Relaxed structures: Ta8Sn

In Ta8Sn, every Sn atom was replaced by Ge, In or Pb. Each began in the structure of Ta8Sn, and the atoms and the lattice relaxed within its symmetry.

Ta8Sn (I4/mmm), relaxed in PBEsol:
{"group": "I4/mmm", "cell": {"a": 9.81, "c": 3.377}, "sites": [["Sn", "2a", 0, 0, 0], ["Ta", "8h", 0.171, 0.171, 0.5], ["Ta", "8i", 0, 0.3347, 0]]}

Ta8Sn (I4/mmm), relaxed in r2SCAN+rVV10:
{"group": "I4/mmm", "cell": {"a": 9.82, "c": 3.408}, "sites": [["Sn", "2a", 0, 0, 0], ["Ta", "8h", 0.1705, 0.1705, 0.5], ["Ta", "8i", 0, 0.3344, 0]]}

Ta8Sn (I4/mmm), relaxed in HSE06:
{"group": "I4/mmm", "cell": {"a": 9.842, "c": 3.431}, "sites": [["Sn", "2a", 0, 0, 0], ["Ta", "8h", 0.1709, 0.1709, 0.5], ["Ta", "8i", 0, 0.3347, 0]]}

Ta8Sn (I4/mmm), relaxed in HISS:
{"group": "I4/mmm", "cell": {"a": 9.734, "c": 3.497}, "sites": [["Sn", "2a", 0, 0, 0], ["Ta", "8h", 0.1694, 0.1694, 0.5], ["Ta", "8i", 0, 0.3335, 0]]}

Ta8Ge (I4/mmm), relaxed in PBEsol:
{"group": "I4/mmm", "cell": {"a": 9.591, "c": 3.397}, "sites": [["Ge", "2a", 0, 0, 0], ["Ta", "8h", 0.1637, 0.1637, 0.5], ["Ta", "8i", 0, 0.3312, 0]]}

Ta8Ge (I4/mmm), relaxed in r2SCAN+rVV10:
{"group": "I4/mmm", "cell": {"a": 9.607, "c": 3.424}, "sites": [["Ge", "2a", 0, 0, 0], ["Ta", "8h", 0.1635, 0.1635, 0.5], ["Ta", "8i", 0, 0.331, 0]]}

Ta8Ge (I4/mmm), relaxed in HSE06:
{"group": "I4/mmm", "cell": {"a": 9.63, "c": 3.444}, "sites": [["Ge", "2a", 0, 0, 0], ["Ta", "8h", 0.1637, 0.1637, 0.5], ["Ta", "8i", 0, 0.3307, 0]]}

Ta8Ge (I4/mmm), relaxed in HISS:
{"group": "I4/mmm", "cell": {"a": 9.598, "c": 3.461}, "sites": [["Ge", "2a", 0, 0, 0], ["Ta", "8h", 0.1637, 0.1637, 0.5], ["Ta", "8i", 0, 0.3305, 0]]}

Ta8In (I4/mmm), relaxed in PBEsol:
{"group": "I4/mmm", "cell": {"a": 9.812, "c": 3.371}, "sites": [["In", "2a", 0, 0, 0], ["Ta", "8h", 0.1713, 0.1713, 0.5], ["Ta", "8i", 0, 0.3342, 0]]}

Ta8In (I4/mmm), relaxed in r2SCAN+rVV10:
{"group": "I4/mmm", "cell": {"a": 9.829, "c": 3.399}, "sites": [["In", "2a", 0, 0, 0], ["Ta", "8h", 0.1711, 0.1711, 0.5], ["Ta", "8i", 0, 0.3343, 0]]}

Ta8In (I4/mmm), relaxed in HSE06:
{"group": "I4/mmm", "cell": {"a": 9.866, "c": 3.418}, "sites": [["In", "2a", 0, 0, 0], ["Ta", "8h", 0.1719, 0.1719, 0.5], ["Ta", "8i", 0, 0.3348, 0]]}

Ta8In (I4/mmm), relaxed in HISS:
{"group": "I4/mmm", "cell": {"a": 9.826, "c": 3.441}, "sites": [["In", "2a", 0, 0, 0], ["Ta", "8h", 0.1718, 0.1718, 0.5], ["Ta", "8i", 0, 0.3346, 0]]}

Ta8Pb (I4/mmm), relaxed in PBEsol:
{"group": "I4/mmm", "cell": {"a": 9.87, "c": 3.385}, "sites": [["Pb", "2a", 0, 0, 0], ["Ta", "8h", 0.1728, 0.1728, 0.5], ["Ta", "8i", 0, 0.3362, 0]]}

Ta8Pb (I4/mmm), relaxed in r2SCAN+rVV10:
{"group": "I4/mmm", "cell": {"a": 9.875, "c": 3.415}, "sites": [["Pb", "2a", 0, 0, 0], ["Ta", "8h", 0.1724, 0.1724, 0.5], ["Ta", "8i", 0, 0.3358, 0]]}

Ta8Pb (I4/mmm), relaxed in HSE06:
{"group": "I4/mmm", "cell": {"a": 9.899, "c": 3.44}, "sites": [["Pb", "2a", 0, 0, 0], ["Ta", "8h", 0.1729, 0.1729, 0.5], ["Ta", "8i", 0, 0.3361, 0]]}

Ta8Pb (I4/mmm), relaxed in HISS:
{"group": "I4/mmm", "cell": {"a": 9.838, "c": 3.464}, "sites": [["Pb", "2a", 0, 0, 0], ["Ta", "8h", 0.1723, 0.1723, 0.5], ["Ta", "8i", 0, 0.3353, 0]]}

Ta8Ge (I4/mmm), held on the lattice of Ta8Sn, relaxed in r2SCAN:
{"group": "I4/mmm", "cell": {"a": 9.851, "c": 3.419}, "sites": [["Ge", "2a", 0, 0, 0], ["Ta", "8h", 0.1645, 0.1645, 0.5], ["Ta", "8i", 0, 0.3315, 0]]}

Ta8Ge (I4/mmm), held on the lattice of Ta8Sn, relaxed in PBEsol:
{"group": "I4/mmm", "cell": {"a": 9.81, "c": 3.377}, "sites": [["Ge", "2a", 0, 0, 0], ["Ta", "8h", 0.165, 0.165, 0.5], ["Ta", "8i", 0, 0.3322, 0]]}

Ta8Ge (I4/mmm), held on the lattice of Ta8Sn, relaxed in r2SCAN+rVV10:
{"group": "I4/mmm", "cell": {"a": 9.82, "c": 3.408}, "sites": [["Ge", "2a", 0, 0, 0], ["Ta", "8h", 0.1645, 0.1645, 0.5], ["Ta", "8i", 0, 0.3317, 0]]}

Ta8Ge (I4/mmm), held on the lattice of Ta8Sn, relaxed in HSE06:
{"group": "I4/mmm", "cell": {"a": 9.842, "c": 3.431}, "sites": [["Ge", "2a", 0, 0, 0], ["Ta", "8h", 0.1646, 0.1646, 0.5], ["Ta", "8i", 0, 0.3311, 0]]}

Ta8Ge (I4/mmm), held on the lattice of Ta8Sn, relaxed in HISS:
{"group": "I4/mmm", "cell": {"a": 9.733, "c": 3.498}, "sites": [["Ge", "2a", 0, 0, 0], ["Ta", "8h", 0.1644, 0.1644, 0.5], ["Ta", "8i", 0, 0.3312, 0]]}
